Relaxed structures: SrCa6Pb

One point defect at a time was put into SrCa6Pb: Pb vacancy; Ca interstitial; Pb interstitial. The perfect cell has 32 atoms. Its lattice was held, and the atoms relaxed.

A neutral Pb vacancy in SrCa6Pb (P4/mmm), 32-atom cell, relaxed in PBEsol (Quantum ESPRESSO):
{"group": "I4/mmm", "cell": {"a": 10.572, "c": 21.27}, "sites": [["Ca", "8f", 0.25, 0.25, 0.25], ["Ca", "8h", 0.2276, 0.2276, 0.5], ["Ca", "16n", 0, 0.2494, 0.3822], ["Ca", "16n", 0, 0.2557, 0.1064], ["Pb", "2b", 0, 0, 0.5], ["Pb", "4c", 0, 0.5, 0], ["Sr", "4d", 0, 0.5, 0.25], ["Sr", "4e", 0, 0, 0.244]]}

A neutral Ca interstitial in SrCa6Pb (P4/mmm), 32-atom cell, relaxed in PBEsol (Quantum ESPRESSO):
33
Lattice="0 10.5721 0 -10.5721 0 0 5.286 5.286 10.6348" pbc="T T T"
Sr -5.294 5.278 0.066
Ca -7.969 2.603 0.182
Ca -2.606 2.616 0.185
Ca -7.956 7.966 0.185
Ca -2.618 7.954 0.188
Ca 0.001 3.319 2.77
Ca 0.001 7.263 2.777
Ca -7.254 10.573 2.77
Ca -3.309 10.573 2.777
Ca -5.285 2.826 3.204
Ca -7.746 5.287 3.204
Ca -2.826 5.287 3.195
Ca -5.286 7.746 3.195
Ca 0.005 10.577 3.242
Ca -2.325 8.247 5.31
Ca 2.326 8.26 5.308
Ca -2.312 12.898 5.308
Ca 2.314 12.886 5.306
Pb -5.28 5.292 5.478
Pb -0.004 5.285 5.481
Pb -5.287 10.568 5.481
Pb -0.002 10.57 6.264
Ca -2.658 5.284 7.514
Ca 2.657 5.284 7.499
Ca -5.288 7.914 7.514
Ca -5.288 13.229 7.499
Ca 0.001 7.856 7.927
Ca -2.716 10.573 7.927
Ca 2.712 10.573 7.935
Ca 0.001 13.284 7.935
Sr -5.297 5.275 10.348
Sr 0.009 5.291 10.432
Sr -5.281 10.581 10.432

A neutral Pb interstitial in SrCa6Pb (P4/mmm), 32-atom cell, relaxed in PBEsol (Quantum ESPRESSO):
{"group": "I4mm", "cell": {"a": 10.572, "c": 21.27}, "sites": [["Ca", "2a", 0, 0, 0.247], ["Ca", "2a", 0, 0, 0.5011], ["Ca", "2a", 0, 0, 0.7947], ["Ca", "2a", 0, 0, 0.9951], ["Ca", "4b", 0, 0.5, 0.2518], ["Ca", "4b", 0, 0.5, 0.4963], ["Ca", "8d", 0, 0.245, 0.1087], ["Ca", "8d", 0, 0.2471, 0.3842], ["Ca", "8d", 0, 0.2606, 0.8939], ["Ca", "8d", 0, 0.2661, 0.6033], ["Pb", "2a", 0, 0, 0.6585], ["Pb", "8c", 0.2491, 0.2491, 0.4997], ["Sr", "8c", 0.2332, 0.2332, 0.7434]]}
